Magnetic moments of ErNi4As12 (Im-3)

The starting structure is that of SmOs4Sb12 (Im-3), with Sm replaced by Er, Os replaced by Ni, and Sb replaced by As.

Method
VASP relaxed the atoms and the lattice in PBE, with PBE PAW potentials (Ni_pv, As, Er_3), a 520 eV cutoff, Gaussian smearing of 0.1 eV and 5×5×5 k-points along the computed cell's own vectors. The spins are collinear and spin–orbit coupling is left out, so no moment has an orbital part. An atom's moment is the part within a sphere round it, so the atoms' moments needn't add up to the cell's.

Computing times, on virtual CPUs of a shared server
Method | k-points | Work | Runs | Total CPU time
PBE (VASP) | 5×5×5 | 1 cell of 17 atoms, relaxed | 4 | 91 min
A total includes any relaxation, mostly from another method's geometry, and further runs for band edges, spin states, other properties or references, whose cells and meshes can differ.

The 4f electrons of Er are frozen in the core, as in Er³⁺, so no computed moment includes theirs. By Hund's rules the free ion has 9 μB, from spin and orbit together, and a crystal's field can lower that. The PBE formation energy is against the pure elements, each relaxed by the same method, and has no fitted corrections. In a test on known compounds, such values lay typically 0.05 eV per atom from measured enthalpies, and over 0.18 in one case of ten. It doesn't show whether the crystal is stable against other compounds.

Results
Net spin moment of the 17-atom cell, without the 4f electrons of Er: PBE gives 0.00 μB
Formation energy: PBE gives −0.259 eV/atom
Volume: PBE gives 17.96 Å³ per atom

In PBE the state given has no atom with a moment of 0.1 μB or more, and no gap or one of under 0.1 eV. Its spins started with sizes of 1.5 μB on Ni. The crystal was first relaxed from a start with parallel spins, and two other patterns of signs were then tried at that geometry. Both ended with much the same moments as the first. An order that wasn't tried may lie lower. The relaxation kept the symmetry of the atoms and their starting spins. Any distortions of under 0.02 Å were then averaged out.

Structure
The crystal is cubic, Im-3 (No. 204), with a = 8.484 Å. These and the sites are of the conventional cell, and the computed one has 17 atoms.

Element | Site | Position | Spin moment in PBE, without the 4f electrons of Er (μB)
Ni | 8c | 1/4, 1/4, 1/4 | 0.00
As | 24g | 0, 0.3407, 0.1512 | 0.00
Er | 2a | 0, 0, 0 | 0.00